La3RuIn (P63/mmc)

The starting structure is a calculated one from the Open Quantum Materials Database.

How was it computed?
Our DFT code relaxed the cell in r2SCAN, with our DFT code's soft PAW datasets, plane waves to 500 eV, Gaussian smearing of 0.1 eV. That geometry also served for the hybrid HSE06 (our DFT code). A copy was also relaxed with PBEsol (our DFT code) and the machine-learned potential PET-OMat-S.

Computing times, on virtual CPUs of a shared AMD EPYC server
Method | k-points | One run
r2SCAN (our DFT code) | 5×5×5 | 49 s on 1 CPU
r2SCAN (VASP) | 5×5×5 | not given
PBEsol (our DFT code) | 5×5×5 | 30 s on 1 CPU
r2SCAN+rVV10 (our DFT code) | 5×5×5 | 36 s on 1 CPU
HSE06 (our DFT code) | 5×5×5 | 74 s on 6 CPUs
HSEsol (our DFT code) | 5×5×5 | 48 s on 6 CPUs
PET-OMat-S | n/a | under 1 s on 1 CPU
One run is the wall time to compute the 10-atom cell from scratch, at fixed geometry with those k-points, plus any analysis of its bands, orbitals and charges, which differs between methods.

HSE06 tends to make a metal's bands too wide and its moments too large, so a GGA is often nearer to measurement. The density of states is a broadened average over interpolated bands, and can be 20% or more from the value at the Fermi level itself.

What does the calculation predict?
Property | Method and value
Formation energy (eV/atom) | r2SCAN gives −0.506, PBEsol gives −0.388, PET-OMat-S gives −0.398
Volume per atom (Å³) | r2SCAN gives 30.14, PBEsol gives 28.58, PET-OMat-S gives 30.67
Bulk modulus (GPa) | PBEsol gives 46, PET-OMat-S gives 36
Density of states at E_F (states/eV per atom) | r2SCAN gives 0.53, HSE06 gives 0.40, PBEsol gives 0.70
Shear modulus (GPa) | PBEsol gives 27, PET-OMat-S gives 21
Debye temperature from elasticity (K) | PBEsol gives 206, PET-OMat-S gives 185
Highest phonon at Γ (cm⁻¹) | PBEsol gives 168, PET-OMat-S gives 161

It has no band gap in r2SCAN. It has none in HSE06 or HSEsol either.

What is known of its stability?
At 0 K, PBEsol finds no imaginary vibration at the zone centre.

Where are the atoms?
The crystal is hexagonal, P63/mmc (No. 194), with a = 7.629 Å, c = 5.978 Å. Its sites are Ru 2a (0, 0, 0); In 2d (2/3, 1/3, 1/4); La 6h (0.1795, 0.3590, 1/4).